Monoclinic YGaAl2N4 from first principles

YGaAl2N4 was modelled from YScAl2N4 (P2/m; itself made from ScN by substitution) by replacing Sc by Ga.

PBEsol: plane-wave DFT (VASP), gave the structure
SevenNet-l3i5: machine-learned potential, relaxed for itself
r2SCAN: meta-GGA DFT (VASP), at the PBEsol geometry

Computing times, on virtual CPUs of a shared server
Method | k-points | One run
PBEsol (VASP) | 5×8×5 | 4.4 min on 1 CPU
r2SCAN (VASP) | 5×8×5 | 5.6 min on 2 CPUs
SevenNet-l3i5 | n/a | 1.2 s on 1 CPU
One run is the wall time to compute the 8-atom cell from scratch, at fixed geometry with those k-points, plus any analysis of its bands, orbitals and charges, which differs between methods.

In PBEsol, the valence edge lies off the points of symmetry and was only roughly located, which at times puts the hole mass 10% or more off.

Monoclinic, P2/m (No. 10), with a = 5.227 Å, b = 3.086 Å, c = 5.307 Å, β = 108.6°
N 2m (0.758, 0, 0.226), 2n (0.230, 1/2, 0.221)
Al 1a (0, 0, 0), 1e (1/2, 1/2, 0)
Ga 1f (0, 1/2, 1/2)
Y 1g (1/2, 0, 1/2)

Y has 6 N at 2.28 to 2.29 Å; Al has 6 N at 2.00 to 2.15 Å; Ga has 6 N at 2.19 to 2.22 Å.

Property | Method and value
Band gap (eV) | PBEsol gives 0.76, r2SCAN gives 1.32
Formation energy (eV/atom) | PBEsol gives −1.045, SevenNet-l3i5 gives −0.916
Volume per atom (Å³) | PBEsol gives 10.14, SevenNet-l3i5 gives 10.31
Bulk modulus (GPa) | SevenNet-l3i5 gives 214
Harmonic-mean electron mass (m_e) | PBEsol gives 0.266
Harmonic-mean hole mass (m_e) | PBEsol gives 0.51

In PBEsol the gap is indirect; the valence edge is mainly N p; the conduction edge is mainly Ga s and Al s.

At 0 K, SevenNet-l3i5 finds no imaginary vibration in a supercell of 64 atoms.